Computed properties of Pt8Ga (I4/mmm)

The starting structure is a calculated one from the Open Quantum Materials Database.

How was it computed?
We optimised the atoms and lattice with plane-wave r2SCAN in our DFT code, keeping the symmetry. We then ran the hybrid HSE06 (our DFT code) on the result. For comparison we relaxed it with PBEsol (our DFT code) and the machine-learned potential PET-OMat-S.

Computing times, on virtual CPUs of a shared AMD EPYC server
Method | k-points | One run
r2SCAN (our DFT code) | 9×9×9 | 90 s on 1 CPU
r2SCAN (VASP) | 9×9×9 | not given
PBEsol (our DFT code) | 9×9×9 | 61 s on 1 CPU
r2SCAN+SOC (our DFT code) | 9×9×9 | 1.7 min on 2 CPUs
HSE06 (our DFT code) | 9×9×9 | 1.7 min on 16 CPUs
HISS (our DFT code) | 9×9×9 | 98 s on 16 CPUs
PET-OMat-S | n/a | under 1 s on 1 CPU
One run is the wall time to compute the 9-atom cell from scratch, at fixed geometry with those k-points, plus any analysis of its bands, orbitals and charges, which differs between methods.

HSE06 tends to make a metal's bands too wide and its moments too large, so a GGA is often nearer to measurement. The density of states is a broadened average over interpolated bands, and can be 20% or more from the value at the Fermi level itself.

What does the calculation predict?
Property | Method and value
Formation energy (eV/atom) | r2SCAN gives −0.203, PBEsol gives −0.194, PET-OMat-S gives −0.192
Volume per atom (Å³) | r2SCAN gives 15.12, PBEsol gives 14.89, PET-OMat-S gives 15.46
Bulk modulus (GPa) | PBEsol gives 271, PET-OMat-S gives 228
Density of states at E_F (states/eV per atom) | r2SCAN gives 0.92, HSE06 gives 0.75, PBEsol gives 0.95
Shear modulus (GPa) | PBEsol gives 71, PET-OMat-S gives 45
Debye temperature from elasticity (K) | PBEsol gives 256, PET-OMat-S gives 207
Highest phonon at Γ (cm⁻¹) | PBEsol gives 182, PET-OMat-S gives 168

It has no band gap in r2SCAN, and the states at the Fermi level are mainly Pt d. It has none in HSE06 or HISS either.

What is known of its stability?
At 0 K, PBEsol finds no imaginary vibration at the zone centre.

Where are the atoms?
The crystal is tetragonal (I4/mmm). Its primitive cell in POSCAR format:
Pt8Ga
1.0
-4.1544 4.1544 1.9711
4.1544 -4.1544 1.9711
4.1544 4.1544 -1.9711
Ga Pt
1 8
Direct
0 0 0
0.3367 0.3367 0.6733
0.6633 0.6633 0.3267
0.3367 0.6633 0
0.6633 0.3367 0
0 0.3297 0.3297
0 0.6703 0.6703
0.3297 0 0.3297
0.6703 0 0.6703